Relaxed structures: LiTaO3

In LiTaO3, every Li atom was replaced by K or Ag. Each began in the structure of LiTaO3, and the atoms and the lattice relaxed within its symmetry.

LiTaO3 (R3c), relaxed in RPBE (Quantum ESPRESSO):
{"group": "R3c", "cell": {"a": 5.24, "c": 14.019}, "sites": [["Li", "6a", 0, 0, 0.2819], ["O", "18b", 0.0527, 0.3417, 0.0688], ["Ta", "6a", 0, 0, 0.4998]]}

AgTaO3 (R-3c), relaxed in RPBE (Quantum ESPRESSO):
{"group": "R-3c", "cell": {"a": 5.63, "c": 13.985}, "sites": [["Ag", "6a", 0, 0, 0.25], ["O", "18e", 0, 0.4539, 0.25], ["Ta", "6b", 0, 0, 0]]}

AgTaO3 (R-3c), relaxed in PBE (CP2K):
{"group": "R-3c", "cell": {"a": 5.545, "c": 13.82}, "sites": [["Ag", "6a", 0, 0, 0.25], ["O", "18e", 0, 0.4464, 0.25], ["Ta", "6b", 0, 0, 0]]}
